Crystal record: Mg2Cd2HgTe5 (P3m1)

This crystal was modelled from Be2Cd2HgSe5 (P3m1; itself made from Cd4HgSe5 by substitution) by replacing Be by Mg, then replacing Se by Te.

The geometry is from PBE (VASP, 450 eV cutoff) under symmetry constraints. Single-point runs followed with the hybrid HSE06@PBE (GPAW). Values from the machine-learned potential PET-OMat-S follow a separate relaxation.

Computing times, on virtual CPUs of a shared server
Method | k-points | One run
PBE (VASP) | 5×5×1 | not given
r2SCAN+D3(BJ) (VASP) | 5×5×1 | not given
HSE06@PBE (GPAW) | 3×3×1 | 2.8 min on 8 CPUs
PET-OMat-S | n/a | under 1 s on 1 CPU
One run is the wall time to compute the 20-atom cell from scratch, at fixed geometry with those k-points, plus any analysis of its bands, orbitals and charges, which differs between methods.

Spin-orbit coupling is left out of the properties listed below, though the crystal holds Hg and Te.

Trigonal, P3m1 (No. 156), with a = 4.660 Å, c = 37.966 Å
Mg 1a (0, 0, 0.5022), 1a (0, 0, 0.6976), 1b (1/3, 2/3, 0.2020), 1b (1/3, 2/3, 0.5998)
Te 1a (0, 0, 0.0261), 1a (0, 0, 0.2250), 1a (0, 0, 0.4278), 1a (0, 0, 0.6232), 1a (0, 0, 0.8229), 1b (1/3, 2/3, 0.1276), 1b (1/3, 2/3, 0.3263), 1b (1/3, 2/3, 0.5254), 1b (1/3, 2/3, 0.7205), 1b (1/3, 2/3, 0.9241)
Cd 1a (0, 0, 0.1018), 1a (0, 0, 0.3006), 1a (0, 0, 0.8986), 1b (1/3, 2/3, 0.4020)
Hg 1b (1/3, 2/3, 0.7965), 1b (1/3, 2/3, 0.0000)

Property | Method and value
Band gap (eV) | PBE gives 0.32, HSE06@PBE gives 0.96
Formation energy (eV/atom) | PBE gives −0.557, PET-OMat-S gives −0.566
Volume per atom (Å³) | PBE gives 35.71, PET-OMat-S gives 35.74
Bulk modulus (GPa) | PET-OMat-S gives 33
Harmonic-mean electron mass (m_e) | PBE gives 0.057

In PBE the gap is direct; the valence edge is mainly Te p.

At 0 K, PET-OMat-S finds no imaginary vibration in a supercell of 80 atoms.